Trigonal Rb4CsH5 from first principles

Rb4CsH5 was built from Rb4KH5 (R-3m) by replacing K by Cs.

r2SCAN: meta-GGA DFT (our DFT code), gave the structure
HSE06: hybrid DFT (our DFT code), at the r2SCAN geometry
PBEsol: plane-wave DFT (our DFT code), relaxed for itself
PET-MAD-S 1.6: machine-learned potential, relaxed for itself

Computing times, on virtual CPUs of a shared AMD EPYC server
Method | k-points | One run
r2SCAN (our DFT code) | 7×7×7 | 70 s on 1 CPU
PBEsol (our DFT code) | 7×7×7 | 39 s on 1 CPU
r2SCAN+D4 (our DFT code) | 7×7×7 | 42 s on 1 CPU
TM (VASP) | 7×7×7 | not given
r2SCAN50 (our DFT code) | 4×4×4 | 74 s on 2 CPUs
HSE06 (our DFT code) | 4×4×4 | 33 s on 2 CPUs
PET-MAD-S 1.6 | n/a | under 1 s on 1 CPU
One run is the wall time to compute the 10-atom cell from scratch, at fixed geometry with those k-points, plus any analysis of its bands, orbitals and charges, which differs between methods.

The crystal is trigonal (R-3m). Its primitive cell in extended XYZ format, in Å:
10
Lattice="2.146 -3.7171 0 2.146 3.7171 0 -2.146 1.239 17.5952" pbc="T T T"
H 0 2.478 8.798
H 0 0 5.357
H 2.146 1.239 12.238
H 0 0 15.667
H 2.146 1.239 1.929
Cs 0 0 0
Rb 0 0 10.518
Rb 2.146 1.239 7.077
Rb 2.146 -1.239 3.636
Rb 0 2.478 13.959

Cs has 6 H at 3.14 Å; Rb has 6 H at 3.01 to 3.02 Å.

Property | Method and value
Band gap (eV) | r2SCAN gives 3.05, HSE06 gives 3.65, PBEsol gives 2.45
Formation energy (eV/atom) | r2SCAN gives −0.259, PBEsol gives −0.190, PET-MAD-S 1.6 gives −0.237
Volume per atom (Å³) | r2SCAN gives 28.07, PBEsol gives 26.89, PET-MAD-S 1.6 gives 27.67
Mean static permittivity | r2SCAN gives 7.8, PBEsol gives 8.7
Bulk modulus (GPa) | PBEsol gives 12, PET-MAD-S 1.6 gives 12
Long-wavelength refractive index | r2SCAN gives 1.64, PBEsol gives 1.74

In r2SCAN the gap is nearly direct; the valence edge is mainly H s. r2SCAN50 typically makes a semiconductor's gap 2.2 eV too wide. The hybrid r2SCAN50 in our DFT code disagrees on the band gap, giving 6.08 eV. The cohesive energies that follow leave out zero-point motion and spin-orbit coupling. Auxiliary-field quantum Monte Carlo (AFQMC, in our DFT code with VASP) gives a cohesive energy of 1.78 ± 0.07 eV/atom at the r2SCAN geometry, while PBEsol gives 1.75, r2SCAN gives 1.79, Hartree-Fock gives 1.21 and the RPA on Hartree-Fock's orbitals gives 1.71.

At 0 K, r2SCAN finds no imaginary vibration at the zone centre.